Relaxed structures from a DFT study of interstitial Zn in SiO2 (P3221)

They can include metastable forms and reference structures, such as a clean host or a free molecule. Learned potentials proposed many of the starting structures, and made any amorphous part.

A periodic cell (O108Si54Zn, charge +1, atomic moments summing to 0.7 μB), relaxed in r2SCAN:
163
Lattice="7.3794 -4.2605 -10.8317 0 8.521 -10.8317 7.3794 4.2605 10.8317" pbc="T T T"
O 8.758 5.499 -17.377
O 5.745 3.538 -16.815
O 7.571 2.157 -15.518
Zn 7.825 4.254 -15.374
O 7.57 6.35 -15.173
Si 8.718 1.779 -14.381
Si 11.11 6.273 -14.417
Si 6.111 6.461 -14.42
O 10.525 4.874 -13.854
O 5.735 4.973 -13.875
O 8.267 0.422 -13.684
O 8.753 3.017 -13.31
O 11.194 7.329 -13.202
O 6.203 7.447 -13.173
Si 9.664 4.218 -12.651
Si 4.785 4.302 -12.705
Si 7.205 -0.085 -12.562
O 6.321 1.154 -12.034
O 3.85 5.425 -12.029
O 8.716 5.352 -11.998
O 5.744 3.669 -11.578
O 10.635 3.63 -11.515
O 3.227 7.914 -11.494
O 8.195 7.887 -11.489
O 13.064 7.898 -11.422
O 8.065 -0.672 -11.338
Si 6.238 2.298 -10.889
Si 3.768 6.541 -10.851
Si 8.664 -2.057 -10.779
Si 8.695 6.496 -10.837
Si 13.598 6.505 -10.81
O 7.7 2.583 -10.266
O 10.16 6.711 -10.194
O 5.236 6.781 -10.228
O 5.224 1.812 -9.727
O 10.139 1.795 -9.671
O 7.686 6.033 -9.665
O 2.779 6.062 -9.66
O 7.704 -2.586 -9.59
O 12.618 5.994 -9.627
Si 3.76 2.014 -9.07
Si 8.661 2.051 -9.08
Si 6.241 -2.305 -8.969
Si 11.15 6.233 -9.004
Si 1.314 6.281 -9.018
Si 6.217 6.27 -9.047
O 8.06 0.666 -8.521
O 5.684 4.876 -8.436
O 10.61 4.859 -8.361
O 8.119 9.164 -8.37
O 3.261 9.148 -8.343
O 13.13 9.102 -8.281
O 3.818 3.122 -7.893
O 8.715 3.12 -7.87
O 1.337 7.428 -7.86
O 6.253 7.382 -7.874
O 6.319 -1.163 -7.822
O 11.234 7.349 -7.825
Si 7.202 0.077 -7.296
Si 4.749 4.275 -7.263
Si 9.643 4.263 -7.212
Si 7.173 8.535 -7.222
Si 12.172 8.471 -7.153
Si 2.29 8.559 -7.208
O 13.573 5.318 -6.677
O 3.814 5.443 -6.652
O 6.257 1.187 -6.618
O 11.194 1.189 -6.607
O 8.701 5.42 -6.603
O 6.226 9.674 -6.583
O 11.272 9.621 -6.482
O 8.266 -0.429 -6.175
O 3.181 -0.624 -6.11
O 5.667 3.679 -6.07
O 0.722 3.657 -6.036
O 10.551 3.653 -6.02
O 3.15 7.901 -6.007
O 8.095 7.913 -6.048
Si 8.719 -1.782 -5.474
Si 3.686 -1.973 -5.408
Si 1.262 2.269 -5.41
Si 6.182 2.289 -5.432
Si 11.098 2.265 -5.406
Si 13.488 6.307 -5.433
Si 3.731 6.501 -5.44
Si 8.614 6.522 -5.423
O 2.709 2.529 -4.755
O 7.632 2.513 -4.763
O 10.068 6.749 -4.767
O 5.168 6.757 -4.771
O 5.092 -1.588 -4.716
O 10.121 -1.642 -4.723
O 12.546 2.496 -4.735
O 10.089 1.727 -4.266
O 5.168 1.761 -4.287
O 12.471 5.845 -4.3
O 2.742 5.901 -4.299
O 7.621 6.004 -4.261
O 5.165 10.277 -4.256
O 10.066 10.281 -4.262
Si 3.719 1.99 -3.616
Si 8.64 1.984 -3.615
Si 13.561 1.964 -3.593
Si 6.17 6.243 -3.608
Si 11.061 6.225 -3.614
Si 8.613 10.512 -3.604
O 3.175 0.6 -3.003
O 8.101 0.595 -2.99
O 13.045 0.573 -2.958
O 5.647 4.855 -2.976
O 8.095 9.121 -2.978
O 10.557 4.875 -2.915
O 11.259 7.414 -2.539
O 3.815 3.065 -2.415
O 8.733 3.062 -2.416
O 13.639 3.065 -2.406
O 6.225 7.361 -2.442
O 8.702 11.614 -2.426
Si 2.264 -0.011 -1.814
Si 7.221 0.038 -1.754
Si 12.129 -0.022 -1.763
Si 4.727 4.239 -1.799
Si 9.648 4.214 -1.759
Si 7.173 8.499 -1.804
O 1.335 1.133 -1.156
O 3.763 5.38 -1.183
O 6.255 9.653 -1.15
O 11.198 1.131 -1.132
O 6.306 1.188 -1.115
O 8.695 5.353 -1.145
O 8.118 7.87 -0.655
O 10.61 3.619 -0.601
O 5.666 3.678 -0.61
Si 11.141 2.238 0.046
Si 6.221 2.312 0.037
Si 3.76 6.505 -0.022
Si 8.66 6.497 -0.009
O 2.764 2.456 0.641
O 7.696 2.542 0.635
O 5.234 6.715 0.592
O 10.131 6.767 0.597
O 7.687 11.004 0.64
O 12.606 2.439 0.7
O 10.136 1.745 1.213
O 5.239 1.806 1.218
O 7.691 5.971 1.169
Si 3.763 2.013 1.827
Si 8.663 2.016 1.816
Si 6.218 6.202 1.769
O 5.661 4.836 2.414
O 10.614 4.892 2.409
O 8.189 9.153 2.469
O 6.307 7.323 2.924
O 3.756 3.138 2.987
O 8.696 3.16 2.952
Si 4.724 4.276 3.605
Si 9.651 4.298 3.567
Si 7.218 8.474 3.564
O 8.739 5.452 4.223
O 5.645 3.657 4.779
Si 6.168 2.271 5.414
O 7.618 2.511 6.068
O 7.631 5.999 6.568

A periodic cell (O48Si24Zn, charge +1, atomic moments summing to 0.7 μB), relaxed in r2SCAN:
73
Lattice="-4.9196 -8.521 0 -9.8392 0 0 0 0 -10.8317" pbc="T T T"
Si -13.379 -6.335 -10.811
Si -10.925 -1.922 -10.76
O -6.983 -6.224 -10.377
O -4.528 -1.744 -10.26
O -11.931 -6.08 -10.159
O -9.453 -1.567 -10.206
O -7.009 -2.44 -9.764
O -4.533 -6.934 -9.683
O -9.446 -6.741 -9.66
O -2.072 -2.319 -9.546
Si -6.016 -6.603 -9.143
Si -8.447 -2.175 -9.094
Si -10.9 -6.52 -8.999
Si -3.587 -2.166 -9.016
O -9.075 -3.565 -8.568
O -6.562 -7.905 -8.363
O -4.076 -3.565 -8.379
O -11.366 -7.897 -8.302
O -5.998 -5.362 -8.112
O -10.852 -5.365 -7.866
O -3.653 -1.012 -7.871
O -8.311 -1.168 -7.837
Si -5.1 -4.27 -7.356
Si -9.963 -4.125 -7.351
Si -7.578 -8.43 -7.239
Si -7.402 -0.016 -7.175
O -6.09 -3.169 -6.706
O -10.913 -2.988 -6.717
O -8.449 -7.195 -6.613
O -13.273 -7.415 -6.529
O -8.939 -4.614 -6.187
O -4.278 -4.945 -6.148
O -6.473 -0.671 -5.994
O -1.843 -0.583 -6.007
Si -8.522 -5.993 -5.51
Si -6.159 -2.173 -5.457
Si -1.205 -1.972 -5.472
Si -3.717 -6.268 -5.436
O -9.619 -1.679 -4.786
O -7.149 -5.887 -4.697
O -12.201 -5.833 -4.685
O -4.71 -2.097 -4.689
Zn -9.163 -8.511 -4.481
O -9.7 -6.433 -4.446
O -7.219 -2.638 -4.358
O -4.746 -6.839 -4.333
O -2.166 -2.642 -4.345
Si -8.613 -2.239 -3.654
Si -6.146 -6.545 -3.605
Si -11.117 -6.329 -3.627
Si -3.569 -2.538 -3.582
O -11.432 -7.83 -3.088
O -6.743 -7.944 -3.048
O -9.185 -3.572 -2.964
O -4.011 -3.907 -2.904
O -3.518 -1.335 -2.47
O -8.384 -1.098 -2.541
O -5.992 -5.516 -2.373
O -10.991 -5.345 -2.374
Si -12.351 -8.494 -1.902
Si -2.652 -0.099 -1.828
Si -5.039 -4.384 -1.736
Si -9.991 -4.244 -1.742
O -8.579 -7.524 -1.206
O -13.261 -7.348 -1.234
O -5.916 -3.136 -1.222
O -10.876 -3.15 -0.972
O -6.463 -0.612 -0.785
O -8.955 -4.954 -0.735
O -1.643 -0.62 -0.699
O -4.162 -4.946 -0.509
Si -8.499 -6.352 -0.077
Si -5.98 -1.984 -0.088

A periodic cell (O108Si54Zn, charge +1, atomic moments summing to 0.7 μB), relaxed in r2SCAN:
163
Lattice="7.3794 -4.2605 -10.8317 0 8.521 -10.8317 7.3794 4.2605 10.8317" pbc="T T T"
O 8.707 5.421 -17.436
O 5.786 3.822 -17.008
Si 6.23 2.454 -16.331
O 7.613 2.588 -15.542
O 7.629 5.987 -15.09
Si 8.625 1.993 -14.418
Si 6.173 6.232 -14.446
Si 11.089 6.208 -14.438
O 8.063 0.59 -13.837
O 5.646 4.837 -13.822
O 10.564 4.819 -13.806
O 8.72 3.055 -13.21
O 6.251 7.315 -13.25
O 11.158 7.308 -13.248
Si 7.209 -0.065 -12.628
Si 9.659 4.222 -12.605
Si 4.756 4.265 -12.602
O 6.254 1.065 -11.985
O 3.822 5.406 -11.97
O 8.729 5.372 -11.967
O 8.189 -0.647 -11.5
O 5.72 3.603 -11.491
O 3.206 7.903 -11.468
O 10.608 3.625 -11.442
O 12.978 7.83 -11.36
O 8.139 7.863 -11.445
Si 6.227 2.218 -10.833
Si 11.132 2.235 -10.815
Si 3.755 6.536 -10.82
Si 8.674 6.485 -10.796
O 7.694 2.446 -10.198
O 5.234 6.758 -10.229
O 10.141 6.695 -10.149
O 7.679 -2.475 -9.665
O 5.226 1.756 -9.656
O 10.153 1.738 -9.627
O 12.615 5.926 -9.604
O 2.776 6.042 -9.631
O 7.675 5.993 -9.623
Si 6.198 -2.22 -9.084
Si 3.755 1.987 -9.038
Si 8.683 1.971 -9.007
Si 11.153 6.21 -8.983
Si 1.3 6.253 -9.025
Si 6.196 6.254 -9.034
O 12.982 9.175 -8.523
O 8.144 0.597 -8.363
O 5.652 4.884 -8.383
O 3.197 9.093 -8.407
O 8.141 9.143 -8.42
O 10.659 4.837 -8.298
O 6.243 -1.142 -7.882
O 3.787 3.107 -7.873
O 1.297 7.379 -7.864
O 6.217 7.406 -7.906
O 8.758 3.089 -7.832
O 11.226 7.355 -7.837
Si 7.162 8.545 -7.276
Si 12.111 8.593 -7.305
Si 7.176 -0.005 -7.217
Si 9.703 4.21 -7.164
Si 4.71 4.261 -7.227
Si 2.25 8.519 -7.231
O 6.234 1.147 -6.597
O 11.128 1.06 -6.644
O 3.765 5.402 -6.591
O 13.677 5.493 -6.587
O 6.241 9.695 -6.625
O 11.168 9.71 -6.635
O 8.801 5.366 -6.508
O 5.636 3.646 -6.054
O 3.164 7.899 -6.053
O 8.051 7.881 -6.107
O 3.182 -0.596 -6.044
O 8.088 -0.622 -6.032
O 10.65 3.548 -5.994
O 0.68 3.631 -6.02
Si 3.714 -1.99 -5.429
Si 8.63 -2.008 -5.414
Si 11.025 2.075 -5.42
Si 1.261 2.234 -5.445
Si 6.148 2.255 -5.424
Si 3.687 6.513 -5.421
Si 8.57 6.532 -5.418
O 5.169 -1.77 -4.77
O 10.086 -1.782 -4.759
O 2.694 2.495 -4.771
O 7.6 2.486 -4.764
O 12.48 2.206 -4.659
O 5.127 6.759 -4.749
O 9.96 6.928 -4.702
Zn 12.924 4.252 -4.465
O 12.432 6.293 -4.408
O 10.009 1.6 -4.289
O 5.15 1.742 -4.263
O 2.67 5.992 -4.275
O 7.57 5.975 -4.288
O 5.164 10.243 -4.264
O 10.093 10.244 -4.283
Si 3.697 1.974 -3.612
Si 8.59 1.956 -3.61
Si 6.133 6.226 -3.604
Si 10.999 6.418 -3.611
Si 8.641 10.475 -3.62
Si 13.63 1.766 -3.543
O 10.629 4.933 -3.058
O 3.175 0.583 -2.989
O 5.615 4.837 -2.975
O 8.111 9.09 -2.985
O 13.162 0.403 -2.874
O 8.081 0.597 -2.93
O 8.771 3.129 -2.515
O 13.683 2.983 -2.444
O 3.751 3.079 -2.433
O 6.247 7.328 -2.429
O 11.14 7.399 -2.365
O 8.721 11.578 -2.439
Si 9.69 4.28 -1.872
Si 7.175 -0.057 -1.767
Si 2.261 -0.04 -1.812
Si 4.696 4.221 -1.797
Si 7.182 8.484 -1.808
Si 12.107 -0.103 -1.744
O 1.31 1.1 -1.174
O 11.225 1.135 -1.208
O 8.761 5.411 -1.201
O 6.244 9.631 -1.168
O 6.235 1.09 -1.144
O 3.777 5.376 -1.149
O 10.655 3.651 -0.747
O 5.642 3.6 -0.643
O 8.13 7.891 -0.64
Si 11.15 2.278 -0.06
Si 1.309 2.225 -0.012
Si 6.197 2.229 -0.002
Si 8.679 6.514 -0.011
Si 6.197 10.706 0.036
O 2.781 2.442 0.6
O 7.669 2.498 0.6
O 12.614 2.561 0.557
O 5.226 6.725 0.629
O 10.148 6.745 0.613
O 7.678 10.956 0.622
O 10.137 1.794 1.105
O 5.234 1.704 1.184
O 7.69 6.022 1.175
Si 3.76 1.938 1.785
Si 8.675 2.002 1.764
Si 6.224 6.26 1.807
O 10.619 4.855 2.421
O 5.71 4.881 2.47
O 8.181 9.125 2.466
O 3.836 3.06 2.941
O 8.737 3.11 2.939
O 6.252 7.413 2.959
Si 4.754 4.209 3.581
Si 9.664 4.26 3.58
Si 7.205 8.545 3.6
O 8.725 5.433 4.178
O 5.652 3.646 4.801
Si 6.172 2.244 5.415
O 7.629 2.469 6.062
O 7.648 5.895 6.528

A periodic cell (O48Si24Zn, charge +1, atomic moments summing to 0.7 μB), relaxed in r2SCAN:
73
Lattice="-4.9196 -8.521 0 -9.8392 0 0 0 0 -10.8317" pbc="T T T"
Si -13.405 -6.245 -10.777
Si -8.305 -6.126 -10.757
Si -10.909 -2.087 -10.805
Si -6.188 -2.105 -10.789
O -11.884 -6.115 -10.253
O -4.709 -1.641 -10.29
O -6.931 -5.757 -10.032
O -9.507 -1.953 -10.047
O -2.246 -2.421 -9.764
O -9.385 -6.723 -9.705
O -4.515 -6.652 -9.538
O -7.044 -2.574 -9.528
Si -10.872 -6.543 -9.063
Si -3.684 -2.14 -9.108
Si -5.97 -6.401 -8.891
Si -8.489 -2.309 -8.855
O -4.247 -3.498 -8.454
O -11.352 -7.945 -8.419
O -6.582 -7.798 -8.375
O -8.94 -3.655 -8.109
O -3.583 -1.011 -7.967
O -10.87 -5.412 -7.916
O -8.401 -1.075 -7.825
O -5.907 -5.36 -7.663
Si -7.541 -8.454 -7.252
Si -12.351 -8.447 -7.24
Si -5.003 -4.119 -7.168
Si -10.033 -4.296 -7.11
O -13.24 -7.206 -6.717
O -8.467 -7.335 -6.556
O -11.052 -3.162 -6.579
O -5.926 -3.007 -6.457
O -3.926 -4.673 -6.094
O -1.705 -0.623 -6.118
O -6.566 -0.504 -5.998
O -9.247 -4.941 -5.859
Si -13.349 -6.123 -5.527
Si -1.191 -1.996 -5.459
Si -8.598 -6.311 -5.318
Si -6.048 -1.871 -5.317
O -9.523 -1.822 -4.913
O -11.935 -5.975 -4.771
O -7.154 -6 -4.676
O -4.617 -1.591 -4.614
O -4.592 -6.644 -4.456
O -9.567 -6.946 -4.171
O -7.073 -2.376 -4.171
O -2.133 -2.39 -4.199
Si -5.981 -6.469 -3.685
Si -8.601 -2.268 -3.671
Si -11.031 -6.574 -3.59
Si -3.564 -2.131 -3.523
O -11.713 -7.926 -2.955
O -6.338 -7.912 -3.041
O -9.084 -3.667 -3.034
O -4.093 -3.477 -2.835
O -5.85 -5.409 -2.48
O -8.729 -1.137 -2.506
O -10.881 -5.487 -2.405
O -3.396 -0.977 -2.344
Si -7.142 -8.484 -1.793
Si -9.94 -4.309 -1.826
Si -5.002 -4.255 -1.755
Si -7.793 -0.042 -1.821
Zn -9.916 -8.227 -1.284
O -13.524 -7.395 -1.091
O -10.883 -3.216 -1.121
O -6.06 -3.238 -1.081
O -7.977 -7.305 -1.029
O -8.905 -4.87 -0.714
O -6.853 -0.798 -0.696
O -1.319 -0.664 -0.692
O -4.041 -4.855 -0.606

A periodic cell (O108Si54Zn, charge +1, atomic moments summing to 0.7 μB), relaxed in r2SCAN:
163
Lattice="7.3794 -4.2605 -10.8317 0 8.521 -10.8317 7.3794 4.2605 10.8317" pbc="T T T"
O 8.759 5.425 -17.431
O 5.634 3.66 -16.874
Si 6.175 2.279 -16.238
O 7.63 2.523 -15.582
O 7.682 6.037 -15.097
Si 8.729 2.035 -14.508
Si 6.212 6.264 -14.477
Si 11.138 6.264 -14.478
O 8.307 0.592 -13.904
O 5.664 4.874 -13.862
O 10.611 4.884 -13.834
O 8.787 3.095 -13.293
O 6.256 7.362 -13.289
O 11.249 7.369 -13.309
Si 4.778 4.259 -12.663
Si 9.703 4.262 -12.653
Si 7.527 0.026 -12.644
O 3.845 5.368 -11.975
O 8.744 5.385 -12.01
O 6.69 1.218 -11.9
O 8.437 -0.63 -11.525
O 5.781 3.659 -11.539
O 10.646 3.655 -11.489
O 3.281 7.881 -11.506
O 8.177 7.892 -11.516
O 13.092 7.904 -11.45
Si 8.707 6.519 -10.857
Si 6.367 2.384 -10.773
Si 3.791 6.512 -10.833
O 10.182 6.735 -10.24
O 5.257 6.759 -10.211
O 7.758 2.706 -10.061
O 7.621 -2.44 -9.759
O 5.281 1.785 -9.721
O 2.792 6.028 -9.658
O 12.634 6.008 -9.657
O 7.724 6.054 -9.663
O 10.188 1.807 -9.632
Si 6.172 -2.234 -9.09
Si 3.802 2.001 -9.062
Si 8.75 2.055 -8.953
Si 1.333 6.269 -9.013
Si 6.253 6.261 -9.041
Si 11.163 6.257 -9.044
O 8.151 0.658 -8.414
O 5.746 4.851 -8.439
O 10.639 4.886 -8.372
O 8.102 9.154 -8.361
O 13.065 9.174 -8.405
O 3.311 9.132 -8.345
O 6.248 -1.09 -7.96
O 3.843 3.144 -7.926
O 11.201 7.401 -7.903
O 1.411 7.385 -7.846
O 6.27 7.352 -7.848
O 8.831 3.095 -7.73
Si 7.191 0.022 -7.273
Si 4.782 4.284 -7.271
Si 9.733 4.304 -7.169
Si 2.336 8.54 -7.207
Si 7.167 8.526 -7.207
Si 12.12 8.546 -7.242
O 6.218 1.151 -6.653
O 3.875 5.468 -6.659
O 13.655 5.444 -6.584
O 8.768 5.454 -6.583
O 6.229 9.687 -6.603
O 11.181 9.702 -6.626
O 11.26 1.2 -6.498
O 3.225 -0.589 -6.056
O 8.108 -0.612 -6.102
O 5.675 3.658 -6.081
O 0.763 3.685 -6.034
O 10.672 3.73 -5.981
O 8.09 7.932 -6.019
O 3.28 7.961 -6.035
Si 6.19 2.257 -5.475
Si 3.818 6.557 -5.465
Si 3.761 -1.979 -5.441
Si 8.67 -1.973 -5.439
Si 1.311 2.304 -5.41
Si 8.65 6.554 -5.409
Si 11.16 2.33 -5.346
O 7.684 2.439 -4.899
O 5.235 -1.749 -4.83
O 10.128 -1.72 -4.791
O 2.771 2.533 -4.773
O 5.266 6.76 -4.794
O 10.111 6.824 -4.773
O 12.592 2.603 -4.643
O 5.228 1.774 -4.27
O 2.787 6.051 -4.335
O 5.221 10.286 -4.272
O 10.167 10.278 -4.262
O 10.133 1.834 -4.194
O 7.698 6 -4.225
O 12.541 5.987 -4.25
Si 8.614 1.974 -3.673
Si 3.771 2.004 -3.617
Si 6.231 6.258 -3.599
Si 11.078 6.275 -3.62
Si 8.701 10.496 -3.629
Si 13.637 2.067 -3.543
O 3.245 0.612 -2.997
O 8.117 0.594 -3.017
O 5.689 4.882 -2.959
O 10.456 4.887 -2.971
O 8.187 9.112 -2.981
O 13.094 0.72 -2.864
O 8.517 3.129 -2.53
O 8.761 11.616 -2.464
O 3.835 3.107 -2.436
O 13.768 3.233 -2.364
O 11.209 7.35 -2.423
O 6.299 7.38 -2.438
Si 9.441 4.231 -1.85
Si 2.333 -0.032 -1.829
Si 7.205 -0.018 -1.823
Si 12.15 -0.025 -1.782
Si 4.764 4.258 -1.792
Si 7.245 8.524 -1.807
Zn 12.161 4.571 -1.333
O 1.402 1.096 -1.15
O 6.291 1.132 -1.154
O 6.328 9.682 -1.167
O 11.122 1.037 -1.131
O 3.835 5.402 -1.14
O 8.611 5.378 -1.12
O 10.401 3.478 -0.723
O 5.701 3.636 -0.633
O 8.183 7.91 -0.637
Si 11.023 2.143 0.019
Si 1.384 2.213 0.007
Si 6.239 2.259 0.004
Si 3.796 6.545 0.006
Si 8.671 6.531 0.026
Si 6.255 10.782 0.014
O 7.713 2.509 0.619
O 12.502 2.518 0.576
O 10.181 6.696 0.573
O 5.266 6.783 0.625
O 2.807 2.435 0.702
O 7.712 11.039 0.655
O 10.107 1.702 1.245
O 5.283 1.777 1.214
O 7.716 6.079 1.242
Si 8.638 2.009 1.846
Si 6.228 6.299 1.832
Si 3.828 2 1.869
O 10.656 4.887 2.435
O 5.687 4.921 2.464
O 8.17 9.152 2.458
O 3.856 3.146 3.014
O 8.732 3.165 2.966
O 6.265 7.417 2.996
Si 9.689 4.299 3.603
Si 7.218 8.557 3.62
Si 4.785 4.304 3.653
O 8.764 5.457 4.245
O 5.742 3.687 4.8
Si 6.226 2.272 5.407
O 7.696 2.465 6.036
O 7.691 6.076 6.61

A periodic cell (O48Si24Zn, charge +2), relaxed in r2SCAN:
73
Lattice="-4.9196 -8.521 0 -9.8392 0 0 0 0 -10.8317" pbc="T T T"
Si -13.575 -6.476 -10.816
Si -6.084 -2.023 -10.808
Si -10.884 -1.842 -10.818
O -12.094 -6.029 -10.181
O -4.62 -1.745 -10.178
O -7.093 -6.059 -10.146
O -9.489 -1.657 -10.103
O -2.194 -2.515 -9.793
O -9.604 -6.749 -9.734
O -4.69 -6.896 -9.632
O -7.068 -2.523 -9.635
Si -11.009 -6.562 -8.998
Si -6.129 -6.559 -8.956
Si -3.653 -2.23 -8.992
Si -8.501 -2.272 -8.949
O -4.071 -3.691 -8.456
O -11.563 -7.94 -8.416
O -9.12 -3.657 -8.415
O -6.657 -7.924 -8.304
O -10.985 -5.391 -7.901
O -5.97 -5.406 -7.851
O -8.422 -1.204 -7.751
O -3.538 -1.173 -7.815
Si -10.04 -4.256 -7.221
Si -5.015 -4.265 -7.238
Si -7.5 -0.019 -7.163
Si -2.656 -0.004 -7.119
O -5.907 -3.061 -6.653
O -10.985 -3.101 -6.61
O -13.334 -7.372 -6.548
O -8.545 -7.393 -6.513
O -9.111 -4.876 -6.063
O -4.081 -4.858 -6.069
O -6.495 -0.585 -6.034
O -1.732 -0.624 -5.959
Si -13.421 -6.238 -5.401
Si -8.558 -6.229 -5.382
Si -10.99 -2.02 -5.401
Si -5.99 -1.998 -5.437
O -9.49 -1.794 -4.852
O -7.07 -5.981 -4.804
O -4.542 -1.811 -4.752
O -11.976 -5.977 -4.731
O -4.603 -6.734 -4.251
O -7.014 -2.539 -4.302
O -2.077 -2.558 -4.181
O -9.508 -6.663 -4.145
Si -6.081 -6.533 -3.656
Si -8.482 -2.288 -3.701
Si -10.996 -6.483 -3.561
Si -3.554 -2.309 -3.583
O -6.63 -7.92 -3.046
O -9.039 -3.657 -3.031
O -11.512 -7.873 -2.935
O -4.077 -3.69 -2.901
O -8.432 -1.209 -2.499
O -6.016 -5.464 -2.423
O -10.963 -5.364 -2.353
O -3.496 -1.215 -2.387
Si -7.525 -8.509 -1.848
Si -9.885 -4.274 -1.842
Si -5.104 -4.302 -1.827
Si -7.518 -0.07 -1.838
O -13.454 -7.517 -1.165
O -8.46 -7.387 -1.174
O -5.981 -3.182 -1.103
O -10.86 -3.144 -1.052
O -8.981 -4.865 -0.657
O -1.591 -0.533 -0.682
O -4.108 -4.983 -0.64
O -6.607 -0.662 -0.648
Zn -12.238 -4.184 -0.064
Si -8.524 -6.277 -0.009

A periodic cell (O48Si24Zn, charge +2), relaxed in HSE06:
73
Lattice="-4.9196 -8.521 0 -9.8392 0 0 0 0 -10.8317" pbc="T T T"
Zn -4.887 -8.433 -10.773
Si -8.561 -6.265 -10.821
O -7.117 -5.956 -10.165
O -9.651 -1.784 -10.186
O -4.663 -1.792 -10.172
O -11.985 -5.913 -10.138
O -4.691 -6.724 -9.789
O -9.561 -6.761 -9.665
O -2.256 -2.625 -9.676
O -7.157 -2.508 -9.745
Si -10.991 -6.505 -8.982
Si -6.144 -6.429 -8.986
Si -8.556 -2.305 -9.007
Si -3.686 -2.279 -8.991
O -6.539 -7.904 -8.471
O -11.598 -7.889 -8.44
O -9.098 -3.67 -8.401
O -4.201 -3.636 -8.321
O -8.528 -1.103 -7.947
O -3.514 -1.112 -7.908
O -10.917 -5.429 -7.795
O -6.02 -5.382 -7.808
Si -7.489 -8.502 -7.269
Si -12.51 -8.495 -7.25
Si -9.987 -4.271 -7.175
Si -5.109 -4.228 -7.128
O -8.392 -7.314 -6.679
O -13.467 -7.352 -6.643
O -10.902 -3.101 -6.571
O -6.065 -3.096 -6.518
O -6.67 -0.593 -6.091
O -1.642 -0.59 -6.11
O -9.019 -4.861 -6.033
O -4.183 -4.868 -5.987
Si -8.5 -6.271 -5.451
Si -3.641 -6.278 -5.431
Si -1.157 -1.967 -5.429
Si -6.117 -1.935 -5.394
O -11.988 -6.069 -4.866
O -7.062 -6.065 -4.758
O -9.559 -1.705 -4.752
O -4.649 -1.66 -4.789
O -9.523 -6.833 -4.332
O -2.188 -2.453 -4.29
O -4.589 -6.802 -4.229
O -7.086 -2.388 -4.185
Si -10.978 -6.55 -3.717
Si -3.648 -2.235 -3.665
Si -6.053 -6.553 -3.61
Si -8.566 -2.207 -3.594
O -4.2 -3.625 -3.071
O -11.536 -7.895 -3.013
O -9.067 -3.601 -2.97
O -6.55 -7.933 -2.914
O -10.908 -5.45 -2.54
O -5.979 -5.456 -2.422
O -3.547 -1.19 -2.419
O -8.531 -1.099 -2.385
Si -9.985 -4.326 -1.878
Si -5.086 -4.237 -1.883
Si -7.471 -0.016 -1.846
Si -2.631 -0.032 -1.829
O -10.996 -3.256 -1.192
O -6.023 -3.134 -1.19
O -8.417 -7.44 -1.087
O -13.373 -7.436 -1.032
O -9.074 -4.922 -0.695
O -4.067 -4.806 -0.736
O -1.629 -0.718 -0.653
O -6.578 -0.624 -0.665
Si -3.542 -6.105 -0.014
Si -1.283 -2.22 -0.015
Si -6.091 -2.027 -0.028

A periodic cell (O48Si24Zn, charge +1, net moment 1 μB), relaxed in HSE06:
73
Lattice="-4.9196 -8.521 0 -9.8392 0 0 0 0 -10.8317" pbc="T T T"
Si -3.816 -6.493 -10.803
Si -6.032 -2.002 -10.782
Si -10.8 -1.793 -10.773
O -12.191 -5.989 -10.281
O -4.538 -1.787 -10.216
O -7.129 -6.127 -10.1
O -9.409 -1.492 -10.063
O -9.69 -6.664 -9.785
O -2.032 -2.363 -9.685
O -7.011 -2.401 -9.568
O -4.705 -6.887 -9.546
Si -11.118 -6.413 -9.104
Si -3.527 -2.232 -9.037
Si -6.139 -6.52 -8.898
Si -8.458 -2.136 -8.916
O -3.984 -3.667 -8.458
O -11.611 -7.768 -8.406
O -9.082 -3.524 -8.397
O -6.652 -7.83 -8.143
O -11.036 -5.223 -8.03
O -5.984 -5.281 -7.89
O -3.549 -1.153 -7.853
O -8.389 -1.097 -7.693
Si -10.064 -4.17 -7.29
Si -4.987 -4.175 -7.284
Si -12.402 -8.406 -7.15
Si -2.729 -0.001 -7.088
O -5.851 -2.934 -6.74
O -10.984 -3.045 -6.6
O -8.707 -7.452 -6.515
O -13.335 -7.295 -6.464
O -9.181 -4.893 -6.156
O -4.141 -4.789 -6.057
O -6.451 -0.462 -6.05
O -1.857 -0.625 -5.887
Si -5.998 -1.91 -5.509
Si -8.676 -6.241 -5.447
Si -1.239 -2.015 -5.362
Si -3.651 -6.146 -5.348
O -7.161 -6.062 -4.938
O -9.614 -1.735 -4.756
O -4.608 -1.743 -4.715
O -12.081 -5.843 -4.626
O -7.091 -2.501 -4.485
O -9.602 -6.581 -4.167
O -4.702 -6.634 -4.226
O -2.189 -2.626 -4.196
Si -6.216 -6.487 -3.711
Si -8.482 -2.248 -3.739
Si -3.64 -2.308 -3.567
Si -11.045 -6.341 -3.507
O -8.925 -3.652 -3.078
O -6.682 -7.87 -3.034
O -4.245 -3.672 -2.905
O -11.548 -7.697 -2.824
O -6.306 -5.315 -2.592
O -8.3 -1.19 -2.546
O -3.488 -1.22 -2.383
O -10.921 -5.188 -2.338
Si -5.301 -4.327 -1.853
Si -7.518 -8.519 -1.823
Si -9.748 -4.177 -1.823
Si -7.487 -0.045 -1.784
O -8.489 -7.436 -1.141
O -6.076 -3.185 -1.054
O -10.548 -2.966 -1.07
O -13.509 -7.658 -1.043
O -4.43 -5.209 -0.772
Zn -2.645 -3.967 -0.808
O -8.848 -4.881 -0.714
O -6.497 -0.644 -0.668
O -1.561 -0.517 -0.69
Si -8.538 -6.295 -0.009
